Relaxed structures: SiPb

The crystal structure of SiPb was changed from I-4m2 to wurtzite or NiAs type. The composition was held, and the atoms and the lattice relaxed within each structure's symmetry.

SiPb (I-4m2), unstable to distortion according to a learned potential, relaxed in PBE (Quantum ESPRESSO):
{"group": "I-4m2", "cell": {"a": 5.601, "c": 3.149}, "sites": [["Pb", "2a", 0, 0, 0], ["Si", "2c", 0, 0.5, 0.25]]}

SiPb (P63/mmc), relaxed in PBE (Quantum ESPRESSO):
{"group": "P6_3/mmc", "cell": {"a": 3.967, "c": 7.515}, "sites": [["Pb", "2a", 0, 0, 0], ["Si", "2c", "1/3", "2/3", 0.25]]}
